Ga5P2As3 (Cm)

The starting structure is that of GaAs (F-43m), with 2/5 of the As replaced by P in one ordered arrangement.

How was it computed?
VASP relaxed the cell in PBEsol, with PBE PAW potentials (P, Ga_d, As), a 450 eV cutoff, Gaussian smearing of 0.02 eV. That geometry also served for the hybrid HSE06@PBE (GPAW).

Computing times, on virtual CPUs of a shared server
Method | k-points | One run
PBEsol (VASP) | 7×7×7 | not given
GLLB-SC (GPAW) | 7×7×7 | 7.2 min on 2 CPUs
HSE06@PBE (GPAW) | 4×4×4 | 12 min on 2 CPUs
One run is the wall time to compute the 10-atom cell from scratch, at fixed geometry with those k-points, plus any analysis of its bands, orbitals and charges, which differs between methods.

The formation energy's elemental references include orthorhombic P.

Where are the atoms?
The crystal is monoclinic (Cm). Its primitive cell in JSON:
{"lattice_angstrom": [[0.0, -3.939, 0.0], [-6.5274, 1.9695, 0.0012], [-1.7787, 1.9695, -8.3959]], "species": ["P", "P", "Ga", "Ga", "Ga", "Ga", "Ga", "As", "As", "As"], "fractional": [[0.399, 0.9495, 0.8484], [0.6022, 0.5523, 0.6521], [0.9939, 0.9953, 0.9924], [0.6001, 0.7938, 0.4064], [0.201, 0.6094, 0.7926], [0.7976, 0.3956, 0.1996], [0.4072, 0.2054, 0.6091], [0.8027, 0.1496, 0.4558], [0.9995, 0.7493, 0.2498], [0.1967, 0.3497, 0.0437]]}

What does the calculation predict?
Property | Method and value
Band gap (eV) | PBEsol gives 0.93, HSE06@PBE gives 1.81
Formation energy (eV/atom) | PBEsol gives −0.346
Volume per atom (Å³) | PBEsol gives 21.59
Bulk modulus (GPa) | PBEsol gives 75

In PBEsol the gap is direct; the conduction edge is mainly Ga s and As s.

What has been measured?
The measured band gap is 1.91 eV at 300 K (quoted by Dudarev et al., 2023; on samples of about this composition whose sites are disordered), while HSE06@PBE gives 1.81 eV.

What is known of its stability?
At 0 K, PBEsol finds no imaginary vibration at the zone centre.